Relaxed structures: Si3C

One point defect at a time was put into Si3C: C vacancy; Si vacancy (next to 4 Si); C-on-Si antisite (next to 3 C). The perfect cell has 32 atoms. Its lattice was held, and the atoms relaxed.

Si3C (P-3m1), relaxed in r2SCAN-L (VASP):
{"group": "P-3m1", "cell": {"a": 3.414, "c": 11.684}, "sites": [["C", "2d", "1/3", "2/3", 0.2919], ["Si", "2d", "1/3", "2/3", 0.4555], ["Si", "2d", "1/3", "2/3", 0.7561], ["Si", "2d", "1/3", "2/3", 0.9562]]}

A neutral C vacancy in Si3C (P-3m1), 32-atom cell, relaxed in r2SCAN (VASP):
{"group": "P3m1", "cell": {"a": 6.812, "c": 11.719}, "sites": [["C", "1b", "1/3", "2/3", 0.7076], ["C", "3d", 0.3308, 0.1654, 0.71], ["C", "3d", 0.5023, 0.0046, 0.2994], ["Si", "1a", 0, 0, 0.3351], ["Si", "1a", 0, 0, 0.7651], ["Si", "1a", 0, 0, 0.9666], ["Si", "1b", "1/3", "2/3", 0.0506], ["Si", "1b", "1/3", "2/3", 0.2525], ["Si", "1b", "1/3", "2/3", 0.5456], ["Si", "3d", 0.0024, 0.5012, 0.9554], ["Si", "3d", 0.2559, 0.128, 0.5464], ["Si", "3d", 0.3419, 0.1709, 0.0503], ["Si", "3d", 0.3551, 0.1776, 0.2508], ["Si", "3d", 0.5008, 0.0017, 0.754], ["Si", "3d", 0.5078, 0.0157, 0.4622]]}

A neutral C vacancy in Si3C (P-3m1), 32-atom cell, relaxed in PBEsol (VASP):
{"group": "P3m1", "cell": {"a": 6.734, "c": 11.797}, "sites": [["C", "1b", "1/3", "2/3", 0.7057], ["C", "3d", 0.3313, 0.1656, 0.7094], ["C", "3d", 0.5021, 0.0042, 0.2999], ["Si", "1a", 0, 0, 0.3414], ["Si", "1a", 0, 0, 0.7639], ["Si", "1a", 0, 0, 0.965], ["Si", "1b", "1/3", "2/3", 0.0555], ["Si", "1b", "1/3", "2/3", 0.2568], ["Si", "1b", "1/3", "2/3", 0.5444], ["Si", "3d", 0.0066, 0.5033, 0.9526], ["Si", "3d", 0.2523, 0.1261, 0.5469], ["Si", "3d", 0.3448, 0.1724, 0.0515], ["Si", "3d", 0.3535, 0.1767, 0.2516], ["Si", "3d", 0.5007, 0.0014, 0.7515], ["Si", "3d", 0.5117, 0.0235, 0.4617]]}

A neutral C vacancy in Si3C (P-3m1), 32-atom cell, relaxed in r2SCAN-L (VASP):
{"group": "P3m1", "cell": {"a": 6.829, "c": 11.684}, "sites": [["C", "1b", "1/3", "2/3", 0.7077], ["C", "3d", 0.3304, 0.1652, 0.7103], ["C", "3d", 0.5026, 0.0052, 0.2993], ["Si", "1a", 0, 0, 0.332], ["Si", "1a", 0, 0, 0.7665], ["Si", "1a", 0, 0, 0.9677], ["Si", "1b", "1/3", "2/3", 0.0497], ["Si", "1b", "1/3", "2/3", 0.2516], ["Si", "1b", "1/3", "2/3", 0.5449], ["Si", "3d", 0.002, 0.501, 0.9559], ["Si", "3d", 0.2578, 0.1289, 0.5463], ["Si", "3d", 0.3419, 0.171, 0.0498], ["Si", "3d", 0.3556, 0.1778, 0.2502], ["Si", "3d", 0.5007, 0.0014, 0.7547], ["Si", "3d", 0.507, 0.0141, 0.4629]]}

A neutral Si vacancy (next to 4 Si) in Si3C (P-3m1), 32-atom cell, relaxed in r2SCAN (VASP):
{"group": "P3m1", "cell": {"a": 6.812, "c": 11.719}, "sites": [["C", "1a", 0, 0, 0.7046], ["C", "1c", "2/3", "1/3", 0.2907], ["C", "3d", 0.1689, 0.3377, 0.29], ["C", "3d", 0.5002, 0.0005, 0.7111], ["Si", "1a", 0, 0, 0.2253], ["Si", "1a", 0, 0, 0.5436], ["Si", "1c", "2/3", "1/3", 0.4538], ["Si", "1c", "2/3", "1/3", 0.7595], ["Si", "1c", "2/3", "1/3", 0.9604], ["Si", "3d", 0.0017, 0.5009, 0.5482], ["Si", "3d", 0.0041, 0.502, 0.2412], ["Si", "3d", 0.0129, 0.5065, 0.0394], ["Si", "3d", 0.129, 0.2579, 0.9621], ["Si", "3d", 0.1646, 0.3292, 0.7614], ["Si", "3d", 0.1672, 0.3345, 0.4515]]}

A neutral Si vacancy (next to 4 Si) in Si3C (P-3m1), 32-atom cell, relaxed in PBEsol (VASP):
{"group": "P3m1", "cell": {"a": 6.734, "c": 11.797}, "sites": [["C", "1a", 0, 0, 0.7057], ["C", "1c", "2/3", "1/3", 0.2897], ["C", "3d", 0.1678, 0.3355, 0.2891], ["C", "3d", 0.5001, 0.0002, 0.7117], ["Si", "1a", 0, 0, 0.2232], ["Si", "1a", 0, 0, 0.5456], ["Si", "1c", "2/3", "1/3", 0.4523], ["Si", "1c", "2/3", "1/3", 0.7591], ["Si", "1c", "2/3", "1/3", 0.9598], ["Si", "3d", 0.0021, 0.5011, 0.5496], ["Si", "3d", 0.0038, 0.5019, 0.2413], ["Si", "3d", 0.02, 0.51, 0.0404], ["Si", "3d", 0.1263, 0.2526, 0.9619], ["Si", "3d", 0.165, 0.33, 0.762], ["Si", "3d", 0.167, 0.3341, 0.4497]]}

A neutral Si vacancy (next to 4 Si) in Si3C (P-3m1), 32-atom cell, relaxed in r2SCAN-L (VASP):
{"group": "P3m1", "cell": {"a": 6.829, "c": 11.684}, "sites": [["C", "1a", 0, 0, 0.7045], ["C", "1c", "2/3", "1/3", 0.2908], ["C", "3d", 0.1692, 0.3383, 0.2902], ["C", "3d", 0.5003, 0.0007, 0.711], ["Si", "1a", 0, 0, 0.2259], ["Si", "1a", 0, 0, 0.5427], ["Si", "1c", "2/3", "1/3", 0.4545], ["Si", "1c", "2/3", "1/3", 0.76], ["Si", "1c", "2/3", "1/3", 0.9606], ["Si", "3d", 0.0014, 0.5007, 0.5474], ["Si", "3d", 0.004, 0.502, 0.2407], ["Si", "3d", 0.0115, 0.5057, 0.039], ["Si", "3d", 0.1303, 0.2606, 0.9624], ["Si", "3d", 0.1646, 0.3292, 0.7616], ["Si", "3d", 0.1673, 0.3346, 0.4523]]}

A neutral C-on-Si antisite (next to 3 C) in Si3C (P-3m1), 32-atom cell, relaxed in r2SCAN (VASP):
{"group": "P3m1", "cell": {"a": 6.812, "c": 11.719}, "sites": [["C", "1a", 0, 0, 0.2409], ["C", "1a", 0, 0, 0.7061], ["C", "1c", "2/3", "1/3", 0.2913], ["C", "3d", 0.0002, 0.5001, 0.7085], ["C", "3d", 0.1624, 0.3249, 0.2876], ["Si", "1a", 0, 0, 0.0723], ["Si", "1a", 0, 0, 0.5432], ["Si", "1c", "2/3", "1/3", 0.4546], ["Si", "1c", "2/3", "1/3", 0.7552], ["Si", "1c", "2/3", "1/3", 0.9549], ["Si", "3d", 0.0029, 0.5014, 0.0434], ["Si", "3d", 0.003, 0.5015, 0.5439], ["Si", "3d", 0.1578, 0.3156, 0.9603], ["Si", "3d", 0.1651, 0.3302, 0.7571], ["Si", "3d", 0.1655, 0.3311, 0.45], ["Si", "3d", 0.5, 0.0001, 0.2432]]}

A neutral C-on-Si antisite (next to 3 C) in Si3C (P-3m1), 32-atom cell, relaxed in PBEsol (VASP):
{"group": "P3m1", "cell": {"a": 6.734, "c": 11.797}, "sites": [["C", "1a", 0, 0, 0.2397], ["C", "1a", 0, 0, 0.7065], ["C", "1c", "2/3", "1/3", 0.2972], ["C", "3d", 0.0007, 0.5004, 0.7098], ["C", "3d", 0.1371, 0.2741, 0.28], ["Si", "1a", 0, 0, 0.0715], ["Si", "1a", 0, 0, 0.5439], ["Si", "1c", "2/3", "1/3", 0.4595], ["Si", "1c", "2/3", "1/3", 0.7539], ["Si", "1c", "2/3", "1/3", 0.9522], ["Si", "3d", 0.0181, 0.509, 0.5463], ["Si", "3d", 0.1595, 0.3191, 0.96], ["Si", "3d", 0.1654, 0.3307, 0.7574], ["Si", "3d", 0.1656, 0.3312, 0.4389], ["Si", "3d", 0.5004, 0.0008, 0.0497], ["Si", "3d", 0.5017, 0.0034, 0.2498]]}

A neutral C-on-Si antisite (next to 3 C) in Si3C (P-3m1), 32-atom cell, relaxed in r2SCAN-L (VASP):
{"group": "P3m1", "cell": {"a": 6.829, "c": 11.684}, "sites": [["C", "1a", 0, 0, 0.2399], ["C", "1a", 0, 0, 0.7061], ["C", "1c", "2/3", "1/3", 0.2913], ["C", "3d", 0.0002, 0.5001, 0.7085], ["C", "3d", 0.1641, 0.3282, 0.2877], ["Si", "1a", 0, 0, 0.0706], ["Si", "1a", 0, 0, 0.5423], ["Si", "1c", "2/3", "1/3", 0.4552], ["Si", "1c", "2/3", "1/3", 0.756], ["Si", "1c", "2/3", "1/3", 0.9555], ["Si", "3d", 0.0002, 0.5001, 0.2422], ["Si", "3d", 0.0021, 0.501, 0.0425], ["Si", "3d", 0.0028, 0.5014, 0.5433], ["Si", "3d", 0.1587, 0.3174, 0.9613], ["Si", "3d", 0.1651, 0.3302, 0.7581], ["Si", "3d", 0.1657, 0.3314, 0.4507]]}
